Relaxed structures: CuAlO2

In CuAlO2, every Al atom was replaced by Sc, Ga or Tl. Each began in the structure of CuAlO2, and the atoms and the lattice relaxed within its symmetry.

CuTlO2 (P63/mmc), relaxed in PBE (VASP):
{"group": "P6_3/mmc", "cell": {"a": 3.55, "c": 11.806}, "sites": [["Cu", "2c", "1/3", "2/3", 0.25], ["O", "4f", "1/3", "2/3", 0.0956], ["Tl", "2a", 0, 0, 0]]}

CuGaO2 (P63/mmc), held on the lattice of CuAlO2, relaxed in PBE (VASP):
{"group": "P6_3/mmc", "cell": {"a": 2.882, "c": 11.413}, "sites": [["Cu", "2c", "1/3", "2/3", 0.25], ["Ga", "2a", 0, 0, 0], ["O", "4f", "1/3", "2/3", 0.09]]}
